Relaxed structures: AgAuNi4Sn4

A uniaxial stress strained AgAuNi4Sn4 along [010]. Positive strain is tensile. Indices refer to the conventional cell of the ordered crystal (Pm). On the hexagonal axes of the simpler crystal in which Ag and Au aren't told apart, [010] is of the type <11-20>. The atoms and the rest of the lattice relaxed, so that the only stress is the imposed one.

AgAuNi4Sn4 (Pm), -2.4% uniaxial strain along [010], relaxed in LDA:
{"group": "Pm", "cell": {"a": 5.266, "b": 4.112, "c": 7.407, "beta": 90.11}, "sites": [["Ag", "1a", 0.9895, 0, 0.1609], ["Au", "1b", 0.9829, 0.5, 0.6599], ["Ni", "1a", 0.236, 0, 0.8307], ["Ni", "1a", 0.4915, 0, 0.1721], ["Ni", "1b", 0.2345, 0.5, 0.3305], ["Ni", "1b", 0.4855, 0.5, 0.6726], ["Sn", "1a", 0.3115, 0, 0.501], ["Sn", "1a", 0.7289, 0, 0.8363], ["Sn", "1b", 0.3109, 0.5, 0.0023], ["Sn", "1b", 0.7288, 0.5, 0.3336]]}

AgAuNi4Sn4 (Pm), -1.2% uniaxial strain along [010], relaxed in LDA:
{"group": "Pm", "cell": {"a": 5.254, "b": 4.163, "c": 7.353, "beta": 90.01}, "sites": [["Ag", "1a", 0.9897, 0, 0.1638], ["Au", "1b", 0.9832, 0.5, 0.6637], ["Ni", "1a", 0.2374, 0, 0.8319], ["Ni", "1a", 0.4912, 0, 0.1694], ["Ni", "1b", 0.2344, 0.5, 0.332], ["Ni", "1b", 0.4853, 0.5, 0.6691], ["Sn", "1a", 0.311, 0, 0.5001], ["Sn", "1a", 0.7292, 0, 0.8357], ["Sn", "1b", 0.31, 0.5, 0.0014], ["Sn", "1b", 0.7287, 0.5, 0.3331]]}

AgAuNi4Sn4 (Pm), +1.2% uniaxial strain along [010], relaxed in LDA:
{"group": "Pm", "cell": {"a": 5.226, "b": 4.264, "c": 7.269, "beta": 90.1}, "sites": [["Ag", "1a", 0.9896, 0, 0.8316], ["Au", "1b", 0.9833, 0.5, 0.3305], ["Ni", "1a", 0.2396, 0, 0.1659], ["Ni", "1a", 0.4902, 0, 0.8344], ["Ni", "1b", 0.234, 0.5, 0.6656], ["Ni", "1b", 0.4843, 0.5, 0.336], ["Sn", "1a", 0.3107, 0, 0.5014], ["Sn", "1a", 0.7305, 0, 0.166], ["Sn", "1b", 0.3088, 0.5, 0.9999], ["Sn", "1b", 0.729, 0.5, 0.6685]]}

AgAuNi4Sn4 (Pm), +2.4% uniaxial strain along [010], relaxed in LDA:
{"group": "Pm", "cell": {"a": 5.212, "b": 4.314, "c": 7.231, "beta": 90.17}, "sites": [["Ag", "1a", 0.9894, 0, 0.8296], ["Au", "1b", 0.9831, 0.5, 0.328], ["Ni", "1a", 0.2402, 0, 0.165], ["Ni", "1a", 0.4898, 0, 0.836], ["Ni", "1b", 0.2339, 0.5, 0.6646], ["Ni", "1b", 0.4838, 0.5, 0.338], ["Sn", "1a", 0.3108, 0, 0.5021], ["Sn", "1a", 0.7311, 0, 0.1668], ["Sn", "1b", 0.3086, 0.5, 0.0006], ["Sn", "1b", 0.7293, 0.5, 0.6692]]}

AgAuNi4Sn4 (Pm), +2.4% uniaxial strain along [010], other dimensions held, relaxed in LDA:
{"group": "Pm", "cell": {"a": 5.24, "b": 4.314, "c": 7.311, "beta": 90.04}, "sites": [["Ag", "1a", 0.9893, 0, 0.8308], ["Au", "1b", 0.9827, 0.5, 0.3294], ["Ni", "1a", 0.2412, 0, 0.1657], ["Ni", "1a", 0.4892, 0, 0.835], ["Ni", "1b", 0.235, 0.5, 0.6653], ["Ni", "1b", 0.4829, 0.5, 0.337], ["Sn", "1a", 0.3103, 0, 0.5017], ["Sn", "1a", 0.7313, 0, 0.1662], ["Sn", "1b", 0.3085, 0.5, 0.0003], ["Sn", "1b", 0.7295, 0.5, 0.6684]]}
